Computed properties of Mg6SnSiNF (F-43m)

This crystal was modelled from Ca6Sn2NF (Fm-3m) by replacing 50% of the Sn by Si in an ordered pattern, then replacing Ca by Mg.

How was it computed?
The DFT code relaxed the cell in r2SCAN, with the DFT code's soft PAW datasets, plane waves to 500 eV, Gaussian smearing of 0.1 eV. A copy was also relaxed with the hybrid HSE06 and PBEsol.

Computing times, on virtual CPUs of a shared AMD EPYC server
Method | k-points | One run
r2SCAN | 6×6×6 | 33 s on 1 CPU
PBEsol | 6×6×6 | 24 s on 1 CPU
r2SCAN+SOC | 6×6×6 | 66 s on 1 CPU
HSE06 | 6×6×6 | 68 s on 4 CPUs
One run is the wall time to compute the 10-atom cell from scratch, at fixed geometry with those k-points, plus any analysis of its bands, orbitals and charges, which differs between methods.

A machine-learned potential finds that this structure, once disturbed, distorts and gains at least 11 meV per atom.

Where are the atoms?
The crystal is cubic (F-43m). Its primitive cell in fractional coordinates:
a, b, c = 6.144, 6.144, 6.144 Å; α, β, γ = 60°, 60°, 60°
N 0 0 0
F 0.5 0.5 0.5
Mg 0.7597 0.2403 0.2403
Mg 0.2403 0.7597 0.7597
Mg 0.2403 0.7597 0.2403
Mg 0.7597 0.2403 0.7597
Mg 0.2403 0.2403 0.7597
Mg 0.7597 0.7597 0.2403
Si 0.25 0.25 0.25
Sn 0.75 0.75 0.75

What does the calculation predict?
Property | r2SCAN | HSE06 | PBEsol
Formation energy (eV/atom) | −0.750 | −0.692 | −0.704
Volume per atom (Å³) | 16.40 | 16.42 | 16.44
Bulk modulus (GPa) | 71 | 70 | 67
Shear modulus (GPa) | 46 | 46 | 40
Debye temperature from elasticity (K) | 485 | 486 | 452
Highest TO phonon at Γ (cm⁻¹) | n/a | 547 | 528

It has no band gap in r2SCAN. It has none in HSE06 either.

What is known of its stability?
At 0 K, PBEsol finds it unstable, with imaginary vibration at the zone centre (down to 55i cm⁻¹).